Relaxed structures: CdHgZn2Se4

In CdHgZn2Se4, one Zn atom in 8 (site 2 of 2) was replaced by Cu, Ga or In. All runs used one cell of 32 atoms, in which the atoms and the lattice relaxed.

CdHgZn2Se4 (P1), relaxed in r2SCAN (our DFT code):
32
Lattice="5.7315 -2.0822 7.1101 6.9865 6.2465 0.0158 -1.2563 8.33 7.0957" pbc="T T T"
Se 0.786 2.083 1.348
Zn 3.191 2.083 1.773
Se 3.689 4.165 3.089
Hg 6.287 4.164 3.553
Hg 6.287 8.328 3.554
Se 7.15 2.081 4.934
Se 7.15 6.246 4.934
Se 7.149 10.411 4.935
Zn 2.567 4.165 5.338
Zn 2.566 8.33 5.339
Zn 9.554 6.247 5.354
Se 3.095 2.083 6.642
Se 3.095 6.248 6.642
Se 3.095 10.412 6.643
Se 10.082 4.165 6.658
Cd 5.698 2.083 7.109
Cd 12.685 4.165 7.124
Cd 5.698 6.248 7.109
Cd 5.697 10.412 7.11
Se 6.517 4.165 8.459
Se 6.517 8.33 8.459
Se 6.516 12.494 8.459
Zn 8.922 4.165 8.884
Zn 1.935 6.248 8.869
Zn 8.922 8.33 8.884
Se 9.42 6.247 10.199
Se 2.433 8.33 10.184
Se 9.42 10.412 10.2
Hg 5.031 4.164 10.648
Hg 5.031 8.329 10.649
Se 5.894 6.247 12.029
Zn 8.298 10.413 12.449

CdHgZn2Se4 (P1), relaxed in PBEsol (our DFT code):
32
Lattice="5.679 -2.069 7.0636 6.9264 6.2081 0.0129 -1.2489 8.2795 7.0533" pbc="T T T"
Se 0.772 2.07 1.338
Zn 3.167 2.07 1.763
Se 3.657 4.139 3.069
Hg 6.237 4.138 3.53
Hg 6.236 8.278 3.53
Se 7.08 2.069 4.9
Se 7.08 6.208 4.901
Se 7.079 10.347 4.902
Zn 2.547 4.14 5.304
Zn 9.474 6.209 5.317
Zn 2.547 8.28 5.305
Se 3.064 2.071 6.6
Se 9.99 4.139 6.612
Se 3.063 6.21 6.6
Se 3.063 10.349 6.601
Cd 5.644 2.071 7.062
Cd 12.571 4.14 7.075
Cd 5.644 6.21 7.063
Cd 5.644 10.349 7.064
Se 6.451 4.14 8.403
Se 6.451 8.279 8.403
Se 6.45 12.418 8.404
Zn 8.845 4.14 8.827
Zn 1.918 6.21 8.815
Zn 8.845 8.279 8.827
Se 9.335 6.209 10.133
Se 2.408 8.28 10.121
Se 9.335 10.349 10.133
Hg 4.989 4.14 10.582
Hg 4.988 8.279 10.582
Se 5.832 6.209 11.953
Zn 8.225 10.35 12.369

CdHgZn2Se4 (P1), relaxed in LDA (CP2K):
32
Lattice="5.6385 -2.0516 7.0068 6.8756 6.1565 0.014 -1.2384 8.2105 6.9954" pbc="T T T"
Se 0.771 2.053 1.33
Zn 3.147 2.053 1.75
Se 3.627 4.105 3.044
Hg 6.19 4.104 3.502
Hg 6.189 8.208 3.502
Se 7.032 2.051 4.86
Se 7.032 6.156 4.861
Se 7.032 10.26 4.862
Zn 2.532 4.106 5.261
Zn 9.408 6.158 5.275
Zn 2.532 8.21 5.262
Se 3.038 2.053 6.545
Se 3.038 6.158 6.546
Se 3.037 10.263 6.547
Se 9.914 4.105 6.559
Cd 5.601 2.054 7.004
Cd 12.477 4.106 7.018
Cd 5.6 6.158 7.005
Cd 5.6 10.263 7.006
Se 6.409 4.106 8.337
Se 6.409 8.21 8.338
Se 6.408 12.315 8.339
Zn 1.909 6.159 8.745
Zn 8.785 4.106 8.758
Zn 8.785 8.211 8.759
Se 2.389 8.211 10.039
Se 9.265 6.158 10.051
Se 9.265 10.263 10.052
Hg 4.952 4.105 10.496
Hg 4.952 8.21 10.496
Se 5.794 6.157 11.855
Zn 8.17 10.263 12.269

Cu substituting for Zn (site 2 of 2) in CdHgZn2Se4 (P1), 1 in 8, relaxed in r2SCAN (our DFT code):
32
Lattice="5.7345 -2.0781 7.1187 6.9656 6.2339 0.0353 -1.2189 8.2982 7.0694" pbc="T T T"
Se 0.777 2.084 1.368
Zn 3.188 2.076 1.774
Se 3.699 4.15 3.087
Hg 6.292 4.135 3.568
Hg 6.228 8.296 3.599
Se 7.156 6.221 4.945
Se 7.149 10.398 4.918
Se 7.139 2.06 4.96
Zn 2.588 4.124 5.338
Zn 2.604 8.284 5.31
Zn 9.562 6.257 5.387
Se 3.112 6.215 6.637
Se 3.116 10.374 6.621
Se 3.079 2.078 6.658
Se 10.067 4.161 6.68
Cd 5.663 2.074 7.13
Cd 5.707 6.241 7.128
Cd 5.714 10.351 7.103
Cd 12.66 4.169 7.163
Se 6.607 8.305 8.443
Se 6.535 12.451 8.441
Se 6.52 4.15 8.471
Zn 8.927 4.171 8.924
Zn 1.973 6.198 8.874
Cu 8.958 8.302 8.885
Se 9.408 6.258 10.184
Se 2.479 8.299 10.161
Se 9.407 10.347 10.181
Hg 5.085 8.304 10.573
Hg 5 4.181 10.655
Se 5.925 6.244 12.019
Zn 8.339 10.385 12.43

Cu substituting for Zn (site 2 of 2) in CdHgZn2Se4 (P1), 1 in 8, relaxed in PBEsol (our DFT code):
32
Lattice="5.6848 -2.0643 7.0707 6.9052 6.1913 0.0349 -1.2094 8.2424 7.0223" pbc="T T T"
Se 0.764 2.071 1.357
Zn 3.163 2.063 1.765
Se 3.667 4.122 3.069
Hg 6.244 4.106 3.543
Hg 6.181 8.238 3.576
Se 7.073 2.045 4.924
Se 7.087 6.177 4.914
Se 7.081 10.328 4.885
Zn 2.57 4.092 5.307
Zn 2.586 8.228 5.271
Zn 9.484 6.217 5.354
Se 3.045 2.063 6.628
Se 9.977 4.132 6.635
Se 3.081 6.174 6.591
Se 3.084 10.304 6.575
Cd 5.611 2.061 7.078
Cd 12.549 4.141 7.112
Cd 5.652 6.204 7.084
Cd 5.659 10.275 7.058
Se 6.459 4.123 8.41
Se 6.554 8.249 8.388
Se 6.472 12.365 8.38
Zn 1.959 6.153 8.818
Cu 8.882 8.245 8.833
Zn 8.855 4.146 8.868
Se 9.327 6.229 10.108
Se 2.454 8.242 10.093
Se 9.325 10.264 10.105
Hg 5.041 8.249 10.501
Hg 4.964 4.151 10.581
Se 5.867 6.203 11.935
Zn 8.274 10.315 12.343

Cu substituting for Zn (site 2 of 2) in CdHgZn2Se4 (P1), 1 in 8, relaxed in LDA (CP2K):
32
Lattice="5.6468 -2.0476 7.014 6.856 6.1407 0.0368 -1.1991 8.1757 6.9642" pbc="T T T"
Se 0.761 2.055 1.347
Zn 3.143 2.046 1.751
Se 3.639 4.088 3.043
Hg 6.197 4.074 3.515
Hg 6.142 8.167 3.549
Se 7.033 10.244 4.846
Se 7.029 2.029 4.882
Se 7.041 6.124 4.877
Zn 2.571 8.16 5.229
Zn 2.555 4.059 5.262
Zn 9.421 6.166 5.312
Se 3.054 6.122 6.537
Se 3.058 10.221 6.519
Se 3.024 2.047 6.573
Se 9.904 4.099 6.583
Cd 5.572 2.045 7.018
Cd 5.607 6.157 7.028
Cd 5.614 10.19 7.001
Cd 12.458 4.106 7.056
Se 6.419 4.091 8.343
Se 6.513 8.183 8.324
Se 6.43 12.264 8.313
Zn 1.949 6.104 8.748
Zn 8.798 4.111 8.799
Cu 8.83 8.178 8.768
Se 9.264 6.175 10.029
Se 2.434 8.176 10.009
Se 9.261 10.183 10.025
Hg 5.002 8.182 10.417
Hg 4.934 4.118 10.496
Se 5.833 6.155 11.837
Zn 8.221 10.233 12.244

Ga substituting for Zn (site 2 of 2) in CdHgZn2Se4 (P1), 1 in 8, relaxed in r2SCAN (our DFT code):
32
Lattice="5.7304 -2.0941 7.1381 7.0032 6.2973 0.0058 -1.2596 8.3868 7.1293" pbc="T T T"
Se 0.776 2.098 1.332
Zn 3.188 2.106 1.772
Se 3.692 4.193 3.079
Hg 6.294 4.198 3.566
Hg 6.348 8.382 3.558
Se 7.164 2.105 4.943
Se 7.15 6.285 4.956
Se 7.154 10.483 4.953
Zn 2.567 4.221 5.323
Zn 9.562 6.269 5.333
Zn 2.572 8.387 5.388
Se 3.104 2.097 6.597
Se 10.092 4.211 6.679
Se 3.086 6.286 6.672
Se 3.097 10.489 6.67
Cd 5.713 2.107 7.125
Cd 12.7 4.192 7.144
Cd 5.696 6.29 7.135
Cd 5.704 10.496 7.138
Se 6.512 4.199 8.484
Se 6.51 8.391 8.51
Se 6.516 12.584 8.491
Zn 8.926 4.176 8.904
Zn 1.925 6.315 8.899
Ga 8.962 8.397 8.922
Se 2.411 8.4 10.21
Se 9.442 6.248 10.266
Se 9.445 10.546 10.268
Hg 5.074 4.198 10.708
Hg 5 8.392 10.743
Se 5.898 6.3 12.088
Zn 8.305 10.501 12.526

Ga substituting for Zn (site 2 of 2) in CdHgZn2Se4 (P1), 1 in 8, relaxed in PBEsol (our DFT code):
32
Lattice="5.6755 -2.0823 7.0905 6.9433 6.2604 -0.0004 -1.2511 8.3332 7.0827" pbc="T T T"
Se 0.767 2.083 1.321
Zn 3.167 2.093 1.764
Se 3.662 4.169 3.058
Hg 6.245 4.172 3.539
Hg 6.296 8.333 3.525
Se 7.089 2.092 4.908
Se 7.08 6.25 4.915
Se 7.086 10.418 4.914
Zn 2.548 4.198 5.288
Zn 9.482 6.231 5.294
Zn 2.552 8.337 5.35
Se 3.07 2.085 6.554
Se 9.999 4.184 6.627
Se 3.055 6.249 6.625
Se 3.064 10.424 6.624
Cd 5.657 2.091 7.079
Cd 12.584 4.166 7.089
Cd 5.643 6.248 7.081
Cd 5.651 10.437 7.084
Se 6.445 4.171 8.424
Se 6.432 8.34 8.443
Se 6.453 12.508 8.43
Zn 8.85 4.15 8.841
Zn 1.911 6.278 8.841
Ga 8.879 8.346 8.859
Se 2.393 8.348 10.146
Se 9.355 6.208 10.195
Se 9.356 10.483 10.196
Hg 5.025 4.162 10.632
Hg 4.967 8.333 10.671
Se 5.833 6.251 12.005
Zn 8.228 10.432 12.441

Ga substituting for Zn (site 2 of 2) in CdHgZn2Se4 (P1), 1 in 8, relaxed in LDA (CP2K):
32
Lattice="5.6315 -2.0658 7.0339 6.8885 6.209 -0.0002 -1.242 8.2659 7.0262" pbc="T T T"
Se 0.764 2.067 1.315
Zn 3.147 2.075 1.752
Se 3.631 4.134 3.033
Hg 6.196 4.137 3.511
Hg 6.237 8.263 3.496
Se 7.035 2.075 4.868
Se 7.027 6.199 4.874
Se 7.031 10.332 4.871
Zn 2.529 4.164 5.245
Zn 9.411 6.18 5.249
Zn 2.532 8.268 5.311
Se 3.042 2.069 6.495
Se 9.915 4.151 6.574
Se 3.026 6.197 6.573
Se 3.034 10.34 6.571
Cd 5.606 2.072 7.021
Cd 12.483 4.134 7.032
Cd 5.598 6.196 7.024
Cd 5.604 10.353 7.025
Se 6.398 4.135 8.359
Se 6.384 8.273 8.376
Se 6.405 12.407 8.365
Zn 8.784 4.111 8.772
Zn 1.9 6.228 8.772
Ga 8.818 8.278 8.794
Se 9.276 6.149 10.119
Se 2.374 8.281 10.065
Se 9.279 10.406 10.121
Hg 4.982 4.129 10.546
Hg 4.932 8.266 10.58
Se 5.788 6.2 11.908
Zn 8.166 10.348 12.343

In substituting for Zn (site 2 of 2) in CdHgZn2Se4 (P1), 1 in 8, relaxed in r2SCAN (our DFT code):
32
Lattice="5.737 -2.1048 7.1731 7.0204 6.3301 -0.0013 -1.2647 8.4246 7.1656" pbc="T T T"
Se 0.767 2.114 1.339
Zn 3.185 2.118 1.768
Se 3.701 4.202 3.07
Hg 6.306 4.215 3.568
Hg 6.404 8.401 3.591
Se 7.189 2.119 4.942
Se 7.167 6.289 4.988
Se 7.161 10.536 4.966
Zn 2.564 4.245 5.307
Zn 9.586 6.285 5.325
Zn 2.571 8.408 5.456
Se 3.176 2.106 6.494
Se 10.108 4.252 6.728
Se 3.061 6.287 6.713
Se 3.081 10.551 6.696
Cd 5.761 2.117 7.136
Cd 5.691 10.57 7.149
Cd 12.722 4.218 7.18
Cd 5.675 6.293 7.15
Se 6.519 4.216 8.52
Se 6.389 8.428 8.512
Se 6.52 12.645 8.521
Zn 1.915 6.366 8.95
Zn 8.936 4.174 8.951
In 9.019 8.433 8.973
Se 2.4 8.45 10.244
Se 9.486 6.151 10.41
Se 9.498 10.721 10.397
Hg 5.128 4.241 10.774
Hg 4.989 8.43 10.803
Se 5.906 6.352 12.166
Zn 8.316 10.583 12.613

In substituting for Zn (site 2 of 2) in CdHgZn2Se4 (P1), 1 in 8, relaxed in PBEsol (our DFT code):
32
Lattice="5.6861 -2.0909 7.1226 6.9637 6.2913 -0.0049 -1.2551 8.3696 7.1167" pbc="T T T"
Se 0.76 2.097 1.33
Zn 3.167 2.104 1.762
Se 3.675 4.178 3.051
Hg 6.261 4.191 3.543
Hg 6.352 8.351 3.56
Se 7.119 2.106 4.907
Se 7.101 6.254 4.948
Se 7.098 10.468 4.928
Zn 2.547 4.221 5.272
Zn 9.51 6.245 5.289
Zn 2.555 8.36 5.416
Se 3.145 2.093 6.454
Se 3.053 10.485 6.65
Se 10.023 4.223 6.674
Se 3.034 6.251 6.662
Cd 5.708 2.101 7.091
Cd 12.615 4.193 7.125
Cd 5.625 6.249 7.095
Cd 5.643 10.509 7.095
Se 6.315 8.376 8.445
Se 6.459 4.189 8.459
Se 6.463 12.566 8.46
Zn 8.866 4.149 8.884
Zn 1.904 6.327 8.886
In 8.932 8.381 8.906
Se 2.385 8.394 10.179
Se 9.407 6.117 10.331
Se 9.419 10.651 10.32
Hg 5.082 4.207 10.696
Hg 4.958 8.373 10.73
Se 5.848 6.304 12.079
Zn 8.246 10.511 12.523

In substituting for Zn (site 2 of 2) in CdHgZn2Se4 (P1), 1 in 8, relaxed in LDA (CP2K):
32
Lattice="5.6408 -2.0748 7.0668 6.9074 6.2396 -0.0052 -1.2457 8.3012 7.0602" pbc="T T T"
Se 0.757 2.081 1.323
Zn 3.146 2.087 1.75
Se 3.642 4.143 3.025
Hg 6.21 4.156 3.515
Hg 6.288 8.281 3.528
Se 7.064 2.087 4.866
Se 7.047 6.204 4.905
Se 7.041 10.38 4.883
Zn 2.527 4.188 5.23
Zn 9.436 6.192 5.245
Zn 2.535 8.291 5.379
Se 3.116 2.076 6.395
Se 9.937 4.189 6.622
Se 3.005 6.198 6.611
Se 3.024 10.4 6.597
Cd 5.656 2.082 7.032
Cd 5.581 6.196 7.038
Cd 5.597 10.423 7.036
Cd 12.511 4.159 7.068
Se 6.407 4.151 8.395
Se 6.271 8.307 8.378
Se 6.413 12.464 8.396
Zn 8.796 4.111 8.814
Zn 1.893 6.276 8.816
In 8.875 8.312 8.841
Se 2.365 8.326 10.097
Se 9.339 10.573 10.244
Se 9.325 6.057 10.256
Hg 5.033 4.172 10.612
Hg 4.922 8.303 10.637
Se 5.803 6.251 11.982
Zn 8.18 10.424 12.428
